Relaxed structures: BaTiO3

The amount of Zr in BaTiO3 was varied, by putting it in place of one Ti atom in cells of 60, 40 and 20 atoms. In each cell the atoms and the lattice relaxed.

BaTiO3 (Amm2), relaxed in mBEEF (VASP):
{"group": "Amm2", "cell": {"a": 3.965, "b": 5.736, "c": 5.774}, "sites": [["Ba", "2a", 0, 0, 0.0116], ["O", "2a", 0, 0, 0.4908], ["O", "4e", 0.5, 0.2417, 0.7366], ["Ti", "2b", 0.5, 0, 0.5272]]}

BaTiO3 (Amm2), relaxed in LC-ωPBE (VASP):
{"group": "Amm2", "cell": {"a": 3.934, "b": 5.688, "c": 5.729}, "sites": [["Ba", "2a", 0, 0, 0.01], ["O", "2a", 0, 0, 0.4909], ["O", "4e", 0.5, 0.2414, 0.7372], ["Ti", "2b", 0.5, 0, 0.5274]]}

Zr substituting for Ti in BaTiO3 (Amm2), 8.33% Zr, relaxed in HSE06 (our DFT code):
60
Lattice="7.9319 0 5.7565 7.9323 0 -5.757 -3.9661 8.5844 2.8785" pbc="T T T"
Ba 7.905 0 -5.726
O 7.845 0 -2.937
Zr 9.919 0 -2.812
Ba 3.955 2.862 -2.826
Ba 7.916 2.89 -2.814
Ti 5.945 5.688 -2.752
Ti 5.922 0 -2.717
O 5.927 1.384 -1.513
O 5.948 4.34 -1.526
O 5.948 7.102 -1.523
O 9.919 1.484 -1.422
O 3.956 2.861 -0.053
Ba 3.985 0 0.029
O 7.919 2.868 -0.042
O 11.917 2.877 -0.038
Ba 7.924 0 0.078
Ba 11.914 0 0.079
Ti 9.914 2.823 0.141
Ti 1.979 2.896 0.127
Ba -0.011 5.723 0.052
Ba 3.95 5.694 0.064
Ba 7.958 5.681 0.074
Ti 5.951 2.852 0.161
O 1.982 1.483 1.356
O 5.956 1.473 1.361
O 9.916 1.481 1.375
O 13.875 1.494 1.352
O 1.982 4.245 1.353
O 5.94 4.227 1.359
O 9.917 4.251 1.365
O 1.961 7.201 1.365
O 9.938 7.199 1.37
O 5.953 7.1 1.457
O 4.056 0 2.821
O 7.946 0 2.819
O 11.885 0 2.817
O -0.01 5.723 2.826
O 3.953 5.716 2.836
O 7.951 5.707 2.841
O 11.91 5.715 2.829
Ba 7.93 2.875 2.939
Ti 5.976 0 3.041
Ti 9.91 0 3.038
Ba 3.992 2.903 2.952
Ti 1.985 5.733 3.04
Ti 9.908 5.71 3.023
Ti 5.948 5.762 3.02
O 5.972 1.386 4.249
O 9.912 1.379 4.242
O 5.951 4.333 4.244
O 1.974 4.358 4.238
O 1.99 7.112 4.239
O 9.909 7.09 4.23
O 9.924 4.324 4.253
O 5.95 7.104 4.254
O 7.944 2.869 5.708
Ba 3.964 5.71 5.818
Ti 5.942 2.875 5.902
O 5.957 4.261 7.131
O 5.946 7.205 7.12

Zr substituting for Ti in BaTiO3 (Amm2), 8.33% Zr, relaxed in PBEsol (our DFT code):
60
Lattice="7.9412 0 5.6941 7.9412 0 -5.6942 -3.9706 8.5154 2.8471" pbc="T T T"
Ba 7.917 0 -5.675
O 7.858 0 -2.897
Zr 9.929 0 -2.803
Ba 3.963 2.837 -2.806
Ba 7.925 2.865 -2.797
Ti 5.953 5.635 -2.759
Ti 5.93 0 -2.722
O 5.938 1.391 -1.481
O 5.957 4.279 -1.488
O 5.957 7.05 -1.505
O 9.931 1.482 -1.397
Ba 3.991 0 0.016
O 3.966 2.843 -0.044
O 7.931 2.849 -0.031
O 11.923 2.853 -0.026
Ba -0.007 5.678 0.041
Ba 7.931 0 0.069
Ba 11.925 0 0.071
Ti 5.957 2.834 0.13
Ti 9.926 2.812 0.117
Ti 1.982 2.88 0.088
Ba 7.964 5.639 0.057
Ba 3.954 5.651 0.051
O 1.987 1.465 1.342
O 5.966 1.442 1.363
O 9.926 1.451 1.381
O 13.889 1.456 1.357
O 1.986 4.236 1.359
O 5.948 4.213 1.368
O 9.926 4.247 1.377
O 1.968 7.124 1.366
O 9.945 7.122 1.374
O 5.96 7.033 1.45
O 4.058 0 2.8
O 7.954 0 2.8
O 11.897 0 2.796
O -0.004 5.672 2.803
O 3.96 5.667 2.816
O 7.953 5.662 2.821
O 11.919 5.668 2.807
Ba 7.94 2.849 2.895
Ba 3.993 2.876 2.904
Ti 5.982 0 2.974
Ti 9.923 0 2.977
Ti 1.986 5.682 2.977
Ti 5.955 5.703 2.964
Ti 9.922 5.67 2.954
O 5.974 1.394 4.221
O 9.924 1.392 4.213
O 1.977 4.302 4.215
O 5.956 4.268 4.224
O 9.935 4.272 4.222
O 1.995 7.074 4.21
O 5.955 7.064 4.228
O 9.918 7.06 4.204
O 7.948 2.847 5.654
Ba 3.969 5.666 5.742
Ti 5.951 2.845 5.801
O 5.964 4.244 7.069
O 5.953 7.124 7.06

Zr substituting for Ti in BaTiO3 (Amm2), 8.33% Zr, relaxed in r2SCAN (our DFT code):
60
Lattice="7.9726 0 5.7576 7.9727 0 -5.7577 -3.9863 8.5979 2.8788" pbc="T T T"
Ba 7.947 0 -5.733
O 7.886 0 -2.933
Zr 9.97 0 -2.819
Ba 3.977 2.865 -2.833
Ba 7.957 2.893 -2.823
Ti 5.976 5.695 -2.765
Ti 5.953 0 -2.73
O 5.959 1.393 -1.508
O 5.979 4.337 -1.517
O 5.979 7.114 -1.522
O 9.97 1.489 -1.418
Ba 4.005 0 0.022
O 3.978 2.867 -0.048
O 7.96 2.873 -0.037
O 11.975 2.881 -0.032
Ba -0.009 5.733 0.046
Ba 7.963 0 0.073
Ba 11.974 0 0.074
Ti 9.965 2.831 0.133
Ti 1.99 2.903 0.114
Ba 3.97 5.705 0.056
Ba 7.997 5.692 0.064
Ti 5.982 2.858 0.151
O 1.993 1.483 1.357
O 5.987 1.469 1.367
O 9.966 1.477 1.384
O 13.946 1.488 1.359
O 5.971 4.24 1.368
O 1.993 4.261 1.361
O 9.967 4.268 1.376
O 1.973 7.205 1.371
O 9.987 7.203 1.378
O 5.984 7.109 1.461
O 4.076 0 2.827
O 7.986 0 2.825
O 11.945 0 2.823
O -0.008 5.731 2.83
O 3.974 5.724 2.842
O 7.988 5.717 2.847
O 11.969 5.724 2.835
Ba 4.011 2.906 2.943
Ba 7.971 2.878 2.932
Ti 6.006 0 3.03
Ti 9.961 0 3.029
Ti 1.995 5.74 3.03
Ti 9.959 5.719 3.011
Ti 5.978 5.767 3.012
O 9.963 1.39 4.249
O 1.985 4.357 4.246
O 2.001 7.129 4.246
O 9.96 7.11 4.238
O 6 1.395 4.257
O 5.981 4.33 4.255
O 9.974 4.324 4.26
O 5.98 7.121 4.263
O 7.983 2.874 5.713
Ba 3.985 5.72 5.811
Ti 5.973 2.879 5.89
O 5.988 4.274 7.139
O 5.977 7.208 7.128

Zr substituting for Ti in BaTiO3 (Amm2), 12.5% Zr, relaxed in HSE06 (our DFT code):
{"group": "Fmm2", "cell": {"a": 11.465, "b": 15.906, "c": 11.529}, "sites": [["Ba", "8c", 0, 0.1258, 0.1278], ["Ba", "8c", 0, 0.1262, 0.6312], ["Ba", "16e", 0.2478, 0.1258, 0.8804], ["O", "8c", 0, 0.1243, 0.8695], ["O", "8c", 0, 0.1307, 0.3707], ["O", "8d", 0.1196, 0, 0.9927], ["O", "8d", 0.1287, 0, 0.2435], ["O", "8d", 0.1293, 0, 0.7436], ["O", "8d", 0.1298, 0, 0.5019], ["O", "16e", 0.1208, 0.2487, 0.9937], ["O", "16e", 0.1294, 0.2491, 0.7434], ["O", "16e", 0.2495, 0.1255, 0.1218], ["Ti", "4a", 0, 0, 0.8892], ["Ti", "8b", 0.25, 0.25, 0.1394], ["Ti", "8c", 0, 0.2485, 0.8893], ["Ti", "8d", 0.2432, 0, 0.6342], ["Zr", "4a", 0, 0, 0.377]]}

Zr substituting for Ti in BaTiO3 (Amm2), 12.5% Zr, relaxed in PBEsol (our DFT code):
{"group": "Fmm2", "cell": {"a": 11.387, "b": 15.908, "c": 11.425}, "sites": [["Ba", "8c", 0, 0.126, 0.1268], ["Ba", "8c", 0, 0.1262, 0.6308], ["Ba", "16e", 0.2476, 0.126, 0.8795], ["O", "8c", 0, 0.1243, 0.8704], ["O", "8c", 0, 0.1305, 0.371], ["O", "8d", 0.1214, 0, 0.9944], ["O", "8d", 0.1276, 0, 0.7454], ["O", "8d", 0.1282, 0, 0.2433], ["O", "8d", 0.1303, 0, 0.5019], ["O", "16e", 0.1224, 0.2488, 0.9951], ["O", "16e", 0.1278, 0.249, 0.7449], ["O", "16e", 0.2496, 0.1256, 0.1222], ["Ti", "4a", 0, 0, 0.8871], ["Ti", "8b", 0.25, 0.25, 0.137], ["Ti", "8c", 0, 0.2485, 0.8869], ["Ti", "8d", 0.244, 0, 0.6326], ["Zr", "4a", 0, 0, 0.3763]]}

Zr substituting for Ti in BaTiO3 (Amm2), 12.5% Zr, relaxed in r2SCAN (our DFT code):
{"group": "Fmm2", "cell": {"a": 11.489, "b": 15.98, "c": 11.541}, "sites": [["Ba", "8c", 0, 0.1259, 0.1273], ["Ba", "8c", 0, 0.1262, 0.6308], ["Ba", "16e", 0.2477, 0.1259, 0.8798], ["O", "8c", 0, 0.1243, 0.87], ["O", "8c", 0, 0.1306, 0.371], ["O", "8d", 0.1203, 0, 0.9934], ["O", "8d", 0.1286, 0, 0.2436], ["O", "8d", 0.1287, 0, 0.7444], ["O", "8d", 0.1299, 0, 0.502], ["O", "16e", 0.1214, 0.2488, 0.9942], ["O", "16e", 0.1288, 0.2491, 0.744], ["O", "16e", 0.2495, 0.1255, 0.1221], ["Ti", "4a", 0, 0, 0.8884], ["Ti", "8b", 0.25, 0.25, 0.1385], ["Ti", "8c", 0, 0.2486, 0.8884], ["Ti", "8d", 0.2435, 0, 0.6336], ["Zr", "4a", 0, 0, 0.3767]]}

Zr substituting for Ti in BaTiO3 (Amm2), 25% Zr, relaxed in HSE06 (our DFT code) (doubtful):
{"group": "R3m", "cell": {"a": 11.47, "c": 7.05}, "sites": [["Ba", "3a", 0, 0, 0.9927], ["Ba", "9b", 0.0005, 0.5002, 0.9913], ["O", "9b", 0.0854, 0.1708, 0.676], ["O", "9b", 0.1735, 0.0868, 0.3319], ["O", "18c", 0.0865, 0.414, 0.6742], ["Ti", "9b", 0.1712, 0.3423, 0.811], ["Zr", "3a", 0, 0, 0.4975]]}

Zr substituting for Ti in BaTiO3 (Amm2), 25% Zr, relaxed in PBEsol (our DFT code) (doubtful: the cells may differ in a second way, such as a distortion that only some of them made, so their differences needn't come from the stated change):
{"group": "R3m", "cell": {"a": 11.422, "c": 7.013}, "sites": [["Ba", "3a", 0, 0, 0.9932], ["Ba", "9b", 0.0004, 0.5002, 0.9918], ["O", "9b", 0.0853, 0.1706, 0.6764], ["O", "9b", 0.1737, 0.0869, 0.3321], ["O", "18c", 0.0856, 0.4147, 0.6726], ["Ti", "9b", 0.1708, 0.3415, 0.813], ["Zr", "3a", 0, 0, 0.4977]]}

Zr substituting for Ti in BaTiO3 (Amm2), 25% Zr, relaxed in r2SCAN (our DFT code) (doubtful: the cells may differ in a second way, such as a distortion that only some of them made, so their differences needn't come from the stated change):
{"group": "R3m", "cell": {"a": 11.504, "c": 7.067}, "sites": [["Ba", "3a", 0, 0, 0.4931], ["Ba", "9b", 0.0005, 0.5002, 0.4916], ["O", "9b", 0.0854, 0.1708, 0.1758], ["O", "9b", 0.1735, 0.0867, 0.8316], ["O", "18c", 0.0862, 0.4142, 0.1733], ["Ti", "9b", 0.171, 0.342, 0.3116], ["Zr", "3a", 0, 0, 0.9975]]}

Zr substituting for Ti in BaTiO3 (Amm2), 25% Zr, relaxed in mBEEF (VASP) (doubtful: the cells may differ in a second way, such as a distortion that only some of them made, so their differences needn't come from the stated change):
{"group": "R3m", "cell": {"a": 11.529, "c": 7.086}, "sites": [["Ba", "3a", 0, 0, 0.492], ["Ba", "9b", 0.0005, 0.5003, 0.4902], ["O", "9b", 0.0855, 0.1709, 0.1766], ["O", "9b", 0.1731, 0.0865, 0.8326], ["O", "18c", 0.0865, 0.4138, 0.1746], ["Ti", "9b", 0.171, 0.3419, 0.3095], ["Zr", "3a", 0, 0, 0.9959]]}

Zr substituting for Ti in BaTiO3 (Amm2), 25% Zr, relaxed in LC-ωPBE (VASP) (doubtful: the cells may differ in a second way, such as a distortion that only some of them made, so their differences needn't come from the stated change):
{"group": "R3m", "cell": {"a": 11.451, "c": 7.04}, "sites": [["Ba", "3a", 0, 0, 0.4931], ["Ba", "9b", 0.0005, 0.5002, 0.4917], ["O", "9b", 0.0854, 0.1708, 0.1755], ["O", "9b", 0.1735, 0.0868, 0.8315], ["O", "18c", 0.0869, 0.4138, 0.1741], ["Ti", "9b", 0.1715, 0.3429, 0.3101], ["Zr", "3a", 0, 0, 0.998]]}
